Relaxed structures: HfMoO5

In HfMoO5 at 2 GPa, every Hf atom was replaced by Rh or W. Each began in the structure of HfMoO5, and the atoms and the lattice relaxed at 2 GPa within its symmetry.

RhMoO5 (Amm2), at 2 GPa, relaxed in r2SCAN (VASP):
{"group": "Amm2", "cell": {"a": 3.739, "b": 3.891, "c": 12.242}, "sites": [["Mo", "2a", 0, 0, 0.8504], ["O", "2a", 0, 0, 0.3201], ["O", "2a", 0, 0, 0.685], ["O", "2a", 0, 0, 0.9946], ["O", "2b", 0.5, 0, 0.1527], ["O", "2b", 0.5, 0, 0.8452], ["Rh", "2a", 0, 0, 0.1521]]}

RhMoO5 (Amm2), at 2 GPa, relaxed in PBEsol (VASP):
{"group": "Amm2", "cell": {"a": 3.729, "b": 3.879, "c": 12.189}, "sites": [["Mo", "2a", 0, 0, 0.8497], ["O", "2a", 0, 0, 0.3199], ["O", "2a", 0, 0, 0.6843], ["O", "2a", 0, 0, 0.995], ["O", "2b", 0.5, 0, 0.1546], ["O", "2b", 0.5, 0, 0.8452], ["Rh", "2a", 0, 0, 0.1514]]}

WMoO5 (Amm2), at 2 GPa, relaxed in r2SCAN (VASP):
{"group": "Amm2", "cell": {"a": 3.78, "b": 3.736, "c": 12.971}, "sites": [["Mo", "2a", 0, 0, 0.1434], ["O", "2a", 0, 0, 0.3128], ["O", "2a", 0, 0, 0.6923], ["O", "2a", 0, 0, 0.9973], ["O", "2b", 0.5, 0, 0.1443], ["O", "2b", 0.5, 0, 0.8537], ["W", "2a", 0, 0, 0.8562]]}

WMoO5 (Amm2), at 2 GPa, relaxed in PBEsol (VASP):
{"group": "Amm2", "cell": {"a": 3.776, "b": 3.728, "c": 12.927}, "sites": [["Mo", "2a", 0, 0, 0.3563], ["O", "2a", 0, 0, 0.1884], ["O", "2a", 0, 0, 0.5019], ["O", "2a", 0, 0, 0.8077], ["O", "2b", 0.5, 0, 0.3554], ["O", "2b", 0.5, 0, 0.6461], ["W", "2a", 0, 0, 0.6441]]}
